Relaxed structures: LaPt2GeSi

Films of LaPt2GeSi with (100) faces were cut to different thicknesses. Each has the bulk's composition, and bare surfaces. Indices refer to the conventional cell of the ordered crystal (P4/nmm). The in-plane lattice was held at the bulk's, and all atoms relaxed.

The (100) surface of LaPt2GeSi (P4/nmm), 4.4 Å film, relaxed in PBE (VASP):
10
Lattice="4.3607 0 0 0 10.0641 0 0 0 15.1805" pbc="T T F"
Ge 0 8.855 6.173
Si 2.18 5.053 6.471
Pt 0 6.246 6.598
Pt 2.18 9.918 6.705
La 0 2.513 6.79
La 2.18 7.551 8.39
Pt 0 0.146 8.475
Pt 2.18 3.818 8.583
Si 0 5.012 8.709
Ge 2.18 1.21 9.008
